Relaxed structures: AlP

The crystal structure of AlP was changed from zinc blende to wurtzite, Cmcm or I-4m2. The composition was held, and the atoms and the lattice relaxed within each structure's symmetry.

AlP (P63/mmc), unstable to distortion according to a learned potential, relaxed in PBE (VASP):
{"group": "P6_3/mmc", "cell": {"a": 4.081, "c": 5.51}, "sites": [["Al", "2c", "1/3", "2/3", 0.25], ["P", "2d", "1/3", "2/3", 0.75]]}
